Computed properties of YLiGa (C2/m)

YLiGa was built from YAgAl (Imm2; itself a constructed crystal) by relaxing it anew from a structure of space group C2/m, then replacing Al by Ga, then replacing Ag by Li.

How was it computed?
The geometry is from r2SCAN (our DFT code, 500 eV cutoff) under symmetry constraints. Single-point runs followed with PBEsol+SOC (GPAW). Values from PBEsol (our DFT code) and the machine-learned potential SevenNet-0 follow a separate relaxation.

Computing times, on virtual CPUs of a shared AMD EPYC server
Method | k-points | One run
r2SCAN (our DFT code) | 9×9×7 | 88 s on 1 CPU
PBEsol (our DFT code) | 9×9×7 | 57 s on 1 CPU
PBEsol+SOC (GPAW) | 9×9×7 | not given
r2SCAN+rVV10 (our DFT code) | 9×9×7 | 51 s on 1 CPU
HSE12s+SOC (our DFT code) | 7×7×6 | 2.5 min on 16 CPUs
SevenNet-0 | n/a | under 1 s on 1 CPU
One run is the wall time to compute the 6-atom cell from scratch, at fixed geometry with those k-points, plus any analysis of its bands, orbitals and charges, which differs between methods.

The density of states is a broadened average over interpolated bands, and can be 20% or more from the value at the Fermi level itself.

Where are the atoms?
The crystal is monoclinic (C2/m). Its primitive cell in fractional coordinates:
a, b, c = 5.313, 5.313, 7.239 Å; α, β, γ = 125.62°, 125.62°, 53.47°
Ga 0.3272 0.3272 0.8389
Ga 0.6728 0.6728 0.1611
Y 0.0541 0.0541 0.2923
Y 0.9459 0.9459 0.7077
Li 0.3469 0.3469 0.2354
Li 0.6531 0.6531 0.7646

What does the calculation predict?
Property | r2SCAN | PBEsol | PBEsol+SOC | SevenNet-0
Formation energy (eV/atom) | −0.448 | −0.402 | n/a | −0.427
Volume per atom (Å³) | 20.75 | 20.11 | n/a | 20.90
Bulk modulus (GPa) | 52 | 53 | n/a | 51
Density of states at E_F (states/eV per atom) | 0.46 | 0.60 | 0.56 | n/a
Shear modulus (GPa) | 25 | 24 | n/a | 16
Debye temperature from elasticity (K) | 287 | 280 | n/a | 234
Highest phonon at Γ (cm⁻¹) | n/a | 394 | n/a | 371

It has no band gap in r2SCAN, and the states at the Fermi level are mainly Y d. It has none in HSE12s+SOC either.

What is known of its stability?
At 0 K, PBEsol finds no imaginary vibration at the zone centre.